Relaxed structures: TlGaSe2

In TlGaSe2, every Se atom was replaced by S or Te. Each began in the structure of TlGaSe2, and the atoms and the lattice relaxed within its symmetry.

TlGaS2 (I4/mcm), unstable to distortion according to a learned potential, relaxed in PBEsol (VASP):
{"group": "I4/mcm", "cell": {"a": 7.701, "c": 6.17}, "sites": [["Ga", "4b", 0, 0.5, 0.25], ["S", "8h", 0.1575, 0.3425, 0], ["Tl", "4a", 0, 0, 0.25]]}

TlGaS2 (I4/mcm), unstable to distortion according to a learned potential, relaxed in LDA (GPAW):
{"group": "I4/mcm", "cell": {"a": 7.578, "c": 6.117}, "sites": [["Ga", "4b", 0, 0.5, 0.25], ["S", "8h", 0.161, 0.339, 0], ["Tl", "4a", 0, 0, 0.25]]}

TlGaS2 (I4/mcm), held on the lattice of TlGaSe2, relaxed in r2SCAN (VASP):
{"group": "I4/mcm", "cell": {"a": 8.131, "c": 6.456}, "sites": [["Ga", "4b", 0, 0.5, 0.25], ["S", "8h", 0.147, 0.353, 0], ["Tl", "4a", 0, 0, 0.25]]}

TlGaS2 (I4/mcm), held on the lattice of TlGaSe2, relaxed in PBEsol (VASP):
{"group": "I4/mcm", "cell": {"a": 7.952, "c": 6.391}, "sites": [["Ga", "4b", 0, 0.5, 0.25], ["S", "8h", 0.151, 0.349, 0], ["Tl", "4a", 0, 0, 0.25]]}

TlGaS2 (I4/mcm), held on the lattice of TlGaSe2, relaxed in LDA (GPAW):
{"group": "I4/mcm", "cell": {"a": 7.828, "c": 6.315}, "sites": [["Ga", "4b", 0, 0.5, 0.25], ["S", "8h", 0.1544, 0.3456, 0], ["Tl", "4a", 0, 0, 0.25]]}
